BaFe4Sb12 (Im-3)

The starting structure is Materials Project mp-1189647.

Method
VASP relaxed the atoms and the lattice in PBE, with PBE PAW potentials (Fe_pv, Sb, Ba_sv_GW), a 520 eV cutoff, Gaussian smearing of 0.1 eV and 4×4×4 k-points along the computed cell's own vectors. The spins are collinear and spin–orbit coupling is left out, so no moment has an orbital part. An atom's moment is the part within a sphere round it, so the atoms' moments needn't add up to the cell's. In a test, such moments on V to Ni lay typically 0.2 to 0.4 μB from measured ordered moments. In a test, a search of spin orders like the one below ended with antiparallel spins for three in four known antiferromagnets, and with parallel ones for seven in eight ferromagnets.

Computing times, on virtual CPUs of a shared server
Method | k-points | Work | Runs | Total CPU time
PBE (VASP) | 4×4×4 | 1 cell of 17 atoms, relaxed | 4 | 3.3 h
A total includes any relaxation, mostly from another method's geometry, and further runs for band edges, spin states, other properties or references, whose cells and meshes can differ.

The PBE formation energy is against the pure elements, each relaxed by the same method, and has no fitted corrections. In a test on known compounds, such values lay typically 0.05 eV per atom from measured enthalpies, and over 0.18 in one case of ten. It doesn't show whether the crystal is stable against other compounds.

Structure
The crystal is cubic (Im-3). Its 17-atom cell in fractional coordinates:
a, b, c = 8.002, 8.002, 8.002 Å; α, β, γ = 109.47°, 109.47°, 109.47°
Fe 0 0 0.5
Fe 0.5 0 0
Fe 0 0.5 0
Fe 0.5 0.5 0.5
Sb 0.3378 0.1739 0.8361
Sb 0.6622 0.8261 0.1639
Sb 0.6622 0.4983 0.8361
Sb 0.3378 0.5017 0.1639
Sb 0.1739 0.8361 0.3378
Sb 0.8261 0.1639 0.6622
Sb 0.4983 0.8361 0.6622
Sb 0.5017 0.1639 0.3378
Sb 0.8361 0.3378 0.1739
Sb 0.1639 0.6622 0.8261
Sb 0.8361 0.6622 0.4983
Sb 0.1639 0.3378 0.5017
Ba 0 0 0

Spin moments in μB, in the same order of atoms:
PBE: 0.58 0.58 0.58 0.58 −0.02 −0.02 −0.02 −0.02 −0.02 −0.02 −0.02 −0.02 −0.02 −0.02 −0.02 −0.02 −0.02

Results
Net spin moment of the 17-atom cell: PBE gives 1.93 μB
Formation energy: PBE gives −0.188 eV/atom
Volume: PBE gives 23.21 Å³ per atom

In PBE the state given has parallel spins, and no gap or one of under 0.1 eV. Its spins started with sizes of 3 μB on Fe. The crystal was first relaxed from a start with parallel spins, and two other patterns of signs were then tried at that geometry. The first state is the one given. The nearest other had antiparallel spins that cancel, and lay 16 meV per atom of Fe above it. An order that wasn't tried may lie lower. The relaxation kept the symmetry of the atoms and their starting spins. Any distortions of under 0.02 Å were then averaged out.

Experiment
The measured lattice constant a is 9.199 Å (Matsuoka et al., 2004; the middle of 3 reports), while PBE gives 9.240 Å.